Relaxed structures: Zr5Se6Te4

Biaxial strain was applied to Zr5Se6Te4 in the (0001) plane. Positive strain is tensile. Indices refer to the conventional cell of the ordered crystal (P-3m1). The atoms and the rest of the lattice relaxed, so that the only stress is the imposed one.

Zr5Se6Te4 (P-3m1), -0.5% biaxial strain in the (0001) plane, relaxed in r2SCAN+rVV10:
{"group": "P-3m1", "cell": {"a": 3.839, "c": 32.317}, "sites": [["Se", "2d", "1/3", "2/3", 0.1556], ["Se", "2d", "1/3", "2/3", 0.3456], ["Se", "2d", "1/3", "2/3", 0.7502], ["Te", "2d", "1/3", "2/3", 0.557], ["Te", "2d", "1/3", "2/3", 0.9488], ["Zr", "1b", 0, 0, 0.5], ["Zr", "2c", 0, 0, 0.1094], ["Zr", "2c", 0, 0, 0.2977]]}

Zr5Se6Te4 (P-3m1), -0.5% biaxial strain in the (0001) plane, relaxed in rVV10:
{"group": "P-3m1", "cell": {"a": 3.865, "c": 32.369}, "sites": [["Se", "2d", "1/3", "2/3", 0.1568], ["Se", "2d", "1/3", "2/3", 0.3465], ["Se", "2d", "1/3", "2/3", 0.7511], ["Te", "2d", "1/3", "2/3", 0.5581], ["Te", "2d", "1/3", "2/3", 0.9495], ["Zr", "1b", 0, 0, 0.5], ["Zr", "2c", 0, 0, 0.1097], ["Zr", "2c", 0, 0, 0.2976]]}

Zr5Se6Te4 (P-3m1), +0.5% biaxial strain in the (0001) plane, relaxed in r2SCAN+rVV10:
{"group": "P-3m1", "cell": {"a": 3.878, "c": 32.123}, "sites": [["Se", "2d", "1/3", "2/3", 0.1551], ["Se", "2d", "1/3", "2/3", 0.3453], ["Se", "2d", "1/3", "2/3", 0.75], ["Te", "2d", "1/3", "2/3", 0.5567], ["Te", "2d", "1/3", "2/3", 0.9488], ["Zr", "1b", 0, 0, 0.5], ["Zr", "2c", 0, 0, 0.1091], ["Zr", "2c", 0, 0, 0.2976]]}

Zr5Se6Te4 (P-3m1), +0.5% biaxial strain in the (0001) plane, relaxed in rVV10:
{"group": "P-3m1", "cell": {"a": 3.904, "c": 32.181}, "sites": [["Se", "2d", "1/3", "2/3", 0.1563], ["Se", "2d", "1/3", "2/3", 0.3463], ["Se", "2d", "1/3", "2/3", 0.7509], ["Te", "2d", "1/3", "2/3", 0.5578], ["Te", "2d", "1/3", "2/3", 0.9495], ["Zr", "1b", 0, 0, 0.5], ["Zr", "2c", 0, 0, 0.1096], ["Zr", "2c", 0, 0, 0.2976]]}

Zr5Se6Te4 (P-3m1), +1% biaxial strain in the (0001) plane, relaxed in r2SCAN+rVV10:
{"group": "P-3m1", "cell": {"a": 3.897, "c": 32.029}, "sites": [["Se", "2d", "1/3", "2/3", 0.1548], ["Se", "2d", "1/3", "2/3", 0.3451], ["Se", "2d", "1/3", "2/3", 0.7499], ["Te", "2d", "1/3", "2/3", 0.5566], ["Te", "2d", "1/3", "2/3", 0.9488], ["Zr", "1b", 0, 0, 0.5], ["Zr", "2c", 0, 0, 0.1091], ["Zr", "2c", 0, 0, 0.2976]]}

Zr5Se6Te4 (P-3m1), +1% biaxial strain in the (0001) plane, relaxed in rVV10:
{"group": "P-3m1", "cell": {"a": 3.924, "c": 32.076}, "sites": [["Se", "2d", "1/3", "2/3", 0.1561], ["Se", "2d", "1/3", "2/3", 0.3461], ["Se", "2d", "1/3", "2/3", 0.7508], ["Te", "2d", "1/3", "2/3", 0.5577], ["Te", "2d", "1/3", "2/3", 0.9495], ["Zr", "1b", 0, 0, 0.5], ["Zr", "2c", 0, 0, 0.1095], ["Zr", "2c", 0, 0, 0.2976]]}

Zr5Se6Te4 (P-3m1), +1% biaxial strain in the (0001) plane, other dimensions held, relaxed in r2SCAN+rVV10:
{"group": "P-3m1", "cell": {"a": 3.897, "c": 32.225}, "sites": [["Se", "2d", "1/3", "2/3", 0.1547], ["Se", "2d", "1/3", "2/3", 0.345], ["Se", "2d", "1/3", "2/3", 0.7495], ["Te", "2d", "1/3", "2/3", 0.5563], ["Te", "2d", "1/3", "2/3", 0.9484], ["Zr", "1b", 0, 0, 0.5], ["Zr", "2c", 0, 0, 0.1092], ["Zr", "2c", 0, 0, 0.2977]]}

Zr5Se6Te4 (P-3m1), +1% biaxial strain in the (0001) plane, other dimensions held, relaxed in rVV10:
{"group": "P-3m1", "cell": {"a": 3.924, "c": 32.276}, "sites": [["Se", "2d", "1/3", "2/3", 0.1559], ["Se", "2d", "1/3", "2/3", 0.346], ["Se", "2d", "1/3", "2/3", 0.7505], ["Te", "2d", "1/3", "2/3", 0.5574], ["Te", "2d", "1/3", "2/3", 0.9492], ["Zr", "1b", 0, 0, 0.5], ["Zr", "2c", 0, 0, 0.1096], ["Zr", "2c", 0, 0, 0.2977]]}
